Tetragonal Mo2FePt9 from first principles

This crystal was derived from Cr2FePt9 (P4/mmm) by replacing Cr by Mo.

The geometry is from r2SCAN (500 eV cutoff) under symmetry constraints. Values from the hybrid HSE06 and the machine-learned potential PET-OMat-S follow a separate relaxation.

Computing times, on virtual CPUs of a shared AMD EPYC server
Method | k-points | One run
r2SCAN | 9×9×3 | 3.1 min on 1 CPU
r2SCAN+rVV10 | 9×9×3 | 96 s on 4 CPUs
HSE06 | 9×9×3 | 78 s on 16 CPUs
HSE12 | 9×9×3 | 69 s on 16 CPUs
PET-OMat-S | n/a | under 1 s on 1 CPU
PBEsol+DMFT (w2dynamics) | 10×10×4 | not given
One run is the wall time to compute the 12-atom cell from scratch, at fixed geometry with those k-points, plus any analysis of its bands, orbitals and charges, which differs between methods. DMFT's k-points and times are for primitive cells, which can have fewer atoms, and one run covers its bands and all the iterations of its loop.

r2SCAN tends to overstate a metal's moments. HSE06 tends to make a metal's bands too wide and its moments too large, so a GGA is often nearer to measurement. Bulk Mo2FePt9 was computed with parallel spins. At its relaxed geometry under PBEsol, the lower of two antiparallel starts ends within 15 meV per magnetic atom, so the true order is left open. That test may not hold for r2SCAN, which finds much larger moments.

The crystal is tetragonal (P4/mmm). Its primitive cell in extended XYZ format, in Å:
12
Lattice="3.9225 0 0 0 3.9225 0 0 0 11.8186" pbc="T T T"
Mo 0 0 3.888
Mo 0 0 7.93
Fe 0 0 0
Pt 1.961 1.961 0
Pt 0 1.961 5.909
Pt 1.961 0 5.909
Pt 1.961 1.961 3.937
Pt 1.961 1.961 7.882
Pt 0 1.961 1.96
Pt 0 1.961 9.859
Pt 1.961 0 1.96
Pt 1.961 0 9.859

At 0 K, PBEsol in a DFT program finds no imaginary vibration at the zone centre.

Property | Method and value
Formation energy (eV/atom) | r2SCAN gives −0.217, HSE06 gives −0.307, PET-OMat-S gives −0.195
Spin moment per atom (μB) | r2SCAN gives 0.65, HSE06 gives 0.71
Volume per atom (Å³) | r2SCAN gives 15.15, HSE06 gives 15.10, PET-OMat-S gives 15.33
Bulk modulus (GPa) | r2SCAN gives 260, PET-OMat-S gives 227

It has no band gap in r2SCAN, and the states at the Fermi level are mainly Pt d and Mo d. It has none in HSE06 or HSE12 either. Dynamical mean-field theory (PBEsol+DMFT in w2dynamics; U = 6.6 eV and J = 0.82 eV on Fe d; U = 3.2 eV and J = 0.53 eV on Mo d) describes the paramagnet at 600 K. Such results depend on U and J. The paramagnet is a bad metal, in which d electrons of Fe scatter too strongly to form quasiparticles, so it has no mass enhancement. It has unscreened d moments of up to 2.9 μB.